Relaxed structures: PtBi2

The amount of Pb in PtBi2 was varied, by putting it in place of one Bi atom (site 1 of 3) in cells of 27 and 9 atoms. In each cell the atoms and the lattice relaxed.

Pb substituting for Bi (site 1 of 3) in PtBi2 (P31m), 5.56% Pb, relaxed in r2SCAN (VASP):
{"group": "R3m", "cell": {"a": 11.499, "c": 18.908}, "sites": [["Bi", "3a", 0, 0, 0.2226], ["Bi", "3a", 0, 0, 0.5544], ["Bi", "9b", 0.204, 0.408, 0.7557], ["Bi", "9b", 0.2046, 0.4091, 0.089], ["Bi", "9b", 0.205, 0.4101, 0.4214], ["Bi", "18c", 0.0006, 0.3314, 0.9299], ["Pb", "3a", 0, 0, 0.8854], ["Pt", "9b", 0.0872, 0.1744, 0.0013], ["Pt", "9b", 0.0885, 0.1769, 0.6659], ["Pt", "9b", 0.089, 0.178, 0.3333]]}

Pb substituting for Bi (site 1 of 3) in PtBi2 (P31m), 5.56% Pb, relaxed in PBEsol (Quantum ESPRESSO):
{"group": "R3m", "cell": {"a": 11.395, "c": 18.384}, "sites": [["Bi", "3a", 0, 0, 0.216], ["Bi", "3a", 0, 0, 0.5483], ["Bi", "9b", 0.2019, 0.4039, 0.7585], ["Bi", "9b", 0.2026, 0.4052, 0.0921], ["Bi", "9b", 0.2028, 0.4056, 0.4241], ["Bi", "18c", 0.0006, 0.3317, 0.9285], ["Pb", "3a", 0, 0, 0.88], ["Pt", "9b", 0.0851, 0.1702, 0.0015], ["Pt", "9b", 0.086, 0.172, 0.666], ["Pt", "9b", 0.0862, 0.1725, 0.3333]]}

Pb substituting for Bi (site 1 of 3) in PtBi2 (P31m), 5.56% Pb, relaxed in PBE (VASP):
{"group": "R3m", "cell": {"a": 11.566, "c": 18.878}, "sites": [["Bi", "3a", 0, 0, 0.2195], ["Bi", "3a", 0, 0, 0.5517], ["Bi", "9b", 0.2026, 0.4053, 0.7567], ["Bi", "9b", 0.2033, 0.4066, 0.0902], ["Bi", "9b", 0.2034, 0.4069, 0.4223], ["Bi", "18c", 0.0006, 0.3315, 0.9298], ["Pb", "3a", 0, 0, 0.8828], ["Pt", "9b", 0.0858, 0.1716, 0.0014], ["Pt", "9b", 0.087, 0.1741, 0.666], ["Pt", "9b", 0.0873, 0.1747, 0.3332]]}

Pb substituting for Bi (site 1 of 3) in PtBi2 (P31m), 16.7% Pb, relaxed in r2SCAN (VASP):
{"group": "P31m", "cell": {"a": 6.611, "c": 6.348}, "sites": [["Bi", "2b", "1/3", "2/3", 0.7929], ["Bi", "3c", 0, 0.3841, 0.2662], ["Pb", "1a", 0, 0, 0.6549], ["Pt", "3c", 0, 0.7373, 0.0008]]}

Pb substituting for Bi (site 1 of 3) in PtBi2 (P31m), 16.7% Pb, relaxed in PBEsol (Quantum ESPRESSO):
{"group": "P31m", "cell": {"a": 6.554, "c": 6.182}, "sites": [["Bi", "2b", "1/3", "2/3", 0.2115], ["Bi", "3c", 0, 0.6092, 0.726], ["Pb", "1a", 0, 0, 0.3605], ["Pt", "3c", 0, 0.2563, 0.999]]}

Pb substituting for Bi (site 1 of 3) in PtBi2 (P31m), 16.7% Pb, relaxed in PBE (VASP):
{"group": "P31m", "cell": {"a": 6.652, "c": 6.34}, "sites": [["Bi", "2b", "1/3", "2/3", 0.7924], ["Bi", "3c", 0, 0.3885, 0.2689], ["Pb", "1a", 0, 0, 0.6476], ["Pt", "3c", 0, 0.7413, 0.0009]]}
